Relaxed structures: CdS

In CdS, every Cd atom was replaced by Mg, Zn, Hg or Pb. Each began in the structure of CdS, and the atoms and the lattice relaxed within its symmetry.

PbS (P63/mmc), unstable to distortion according to a learned potential, relaxed in PBE (Quantum ESPRESSO):
{"group": "P6_3/mmc", "cell": {"a": 5.021, "c": 6.032}, "sites": [["Pb", "2d", "1/3", "2/3", 0.75], ["S", "2c", "1/3", "2/3", 0.25]]}
